Crystal record: Ge3H12AlN (R3m)

This crystal was built from C3H12GaN (R3m) by replacing Ga by Al, then replacing C by Ge.

The geometry is from r2SCAN+rVV10 (our DFT code, 500 eV cutoff) under symmetry constraints. Single-point runs followed with G0W0@HSE06 (VASP). Values from rVV10 (our DFT code) follow a separate relaxation.

Computing times, on virtual CPUs of a shared AMD EPYC server
Method | k-points | One run
r2SCAN+rVV10 (our DFT code) | 3×3×3 | 25 s on 1 CPU
r2SCAN+rVV10 (VASP) | 3×3×3 | not given
rVV10 (our DFT code) | 3×3×3 | 21 s on 1 CPU
mTASK (VASP) | 3×3×3 | not given
mBJ (VASP) | 3×3×3 | not given
revPBE0 (VASP) | 2×2×2 | not given
HSE06 (VASP) | 3×3×3 | not given
G0W0@HSE06 (VASP) | 2×2×2 | not given
evGW@r2SCAN (VASP) | 2×2×2 | not given
G0W0+BSE (VASP) | 5×5×5 | not given
One run is the wall time to compute the 17-atom cell from scratch, at fixed geometry with those k-points, plus any analysis of its bands, orbitals and charges, which differs between methods. Semilocal runs correct the energies, forces and stresses of HSE06 (VASP) for a coarse k-mesh, and a single run's time leaves them out. The time of a method with +BSE in its name includes its semilocal bands and screening, but not the run whose gap it borrows.

A machine-learned potential finds that this structure, once disturbed, distorts and gains at least 7 meV per atom. The G0W0@HSE06 k-mesh misses a band edge, which was reached by a step of 0.14 eV along the r2SCAN+rVV10 bands.

data_Ge3H12AlN
_symmetry_space_group_name_H-M 'R3m'
_symmetry_Int_Tables_number 160
_cell_length_a 10.217
_cell_length_b 10.217
_cell_length_c 6.798
_cell_angle_alpha 90
_cell_angle_beta 90
_cell_angle_gamma 120
loop_
_atom_site_label
_atom_site_fract_x
_atom_site_fract_y
_atom_site_fract_z
H1 0.5782 0.1564 0.0793
H2 0.0119 0.2736 0.1208
H3 0.0921 0.1843 0.4212
Ge1 0.1013 0.2026 0.1987
N1 0 0 0.097
Al1 0 0 0.8074

Property | r2SCAN+rVV10 | G0W0@HSE06 | rVV10
Band gap (eV) | 4.57 | 7.17 | 4.00
Formation energy (eV/atom) | 0.063 | n/a | 0.071
Volume per atom (Å³) | 12.05 | n/a | 12.07
Harmonic-mean hole mass (m_e) | n/a | n/a | 1.59

In r2SCAN+rVV10 the valence edge is mainly H s. evGW@r2SCAN tends to overestimate gaps. The self-consistent evGW@r2SCAN in the program VASP gives a band gap of 7.85 eV. mBJ in the program VASP disagrees on the harmonic-mean hole mass, giving 2.83 m_e. mTASK in the program VASP disagrees on the harmonic-mean hole mass, giving 2.39 m_e. Excitons were added by the Bethe-Salpeter equation (G0W0+BSE, in VASP), on PBEsol bands moved rigidly to the gap of G0W0@HSE06. In tests, such excitons' binding energies lay up to 35% above those of published calculations. The ions are held still. In a polar crystal their screening weakens the real binding, at times severalfold if it is well under 1 eV. The equation's k-mesh and limited bands can put its refractive index 5% off, or 10% near the absorption edge. Too narrow a borrowed gap puts the excitons too low by as much, and an index too high. In G0W0+BSE, the lowest direct exciton's binding energy is 0.95 eV, the lowest bright exciton's energy is 6.22 eV and the mean refractive index at 589 nm is 1.78. The binding energy counts from the smallest direct gap, and that exciton is bright.

At 0 K, rVV10 finds it unstable, with imaginary vibration at the zone centre (down to 51i cm⁻¹). In r2SCAN+rVV10 it is unstable against its elements.